Hexagonal LiBa2CuP2 from first principles

LiBa2CuP2 was modelled from LiBa2CuSb2 (P-6m2) by replacing Sb by P.

Method
We optimised the atoms and lattice with plane-wave r2SCAN in VASP, keeping the symmetry. We then ran the hybrid HSE06 (VASP) on the result.

Computing times, on virtual CPUs of a shared Intel Xeon server
Method | k-points | One run
r2SCAN (VASP) | 7×7×3 | 5.1 min on 1 CPU
MVS (VASP) | 7×7×3 | 3.7 min on 1 CPU
HSE12s (VASP) | 4×4×2 | 3.7 min on 2 CPUs
HSE06 (VASP) | 4×4×2 | 4.5 min on 2 CPUs
One run is the wall time to compute the 6-atom cell from scratch, at fixed geometry with those k-points, plus any analysis of its bands, orbitals and charges, which differs between methods. Semilocal runs correct the energies, forces and stresses of HSE06 (VASP) for a coarse k-mesh, and a single run's time leaves them out.

The formation energy's elemental references include orthorhombic P. For the thermal conductivity, force constants were fitted to randomly displaced supercells, with k-meshes of their own, for the phonons' Boltzmann equation with three-phonon, four-phonon and isotope scattering. The crystal is perfect, ordered and at its 0 K volume, and conduction and scattering by electrons are left out. With r2SCAN or PBEsol, half of about 90 measured crystals came within a fifth and nine in ten within a factor of 2, not counting the softest and most anharmonic, for which no value is given. Heat that tunnels between modes is added, by Wigner's formula. Where no program gave Born charges under r2SCAN, PBEsol's were used, which in eleven tests changed a value by up to 4%. Where vibrations are sensitive to thermal motion, as here, PBEsol has typically come out a sixth too low. A learned potential lacks long-range dipole forces, and is typically 10 to 25% from DFT. The HSE06 k-mesh is coarse, which can put its gap about 0.05 eV off.

Structure
The crystal is hexagonal (P-6m2). Its primitive cell in fractional coordinates:
a, b, c = 4.337, 4.337, 8.959 Å; α, β, γ = 90°, 90°, 120°
Li 0 0 0
Cu 0.6667 0.3333 0.5
P 0 0 0.5
P 0.6667 0.3333 0
Ba 0.3333 0.6667 0.2504
Ba 0.3333 0.6667 0.7496

Properties
Property | r2SCAN | HSE06
Band gap (eV) | 0.57 | 1.03
Formation energy (eV/atom) | −0.977 | n/a
Volume per atom (Å³) | 24.32 | n/a
Mean lattice thermal conductivity at 300 K (W/(m K)) | 1.76 | n/a

In r2SCAN the gap is indirect; the valence edge is mainly Cu d and P p; the conduction edge is mainly Ba d and Cu p. Local-orbital LDA in the program PySCF disagrees on the band gap, giving 0.10 eV. LDA in the program GPAW disagrees on the band gap, giving 0.20 eV.

Stability
At 0 K, PBEsol in the program VASP finds no imaginary vibration at the zone centre.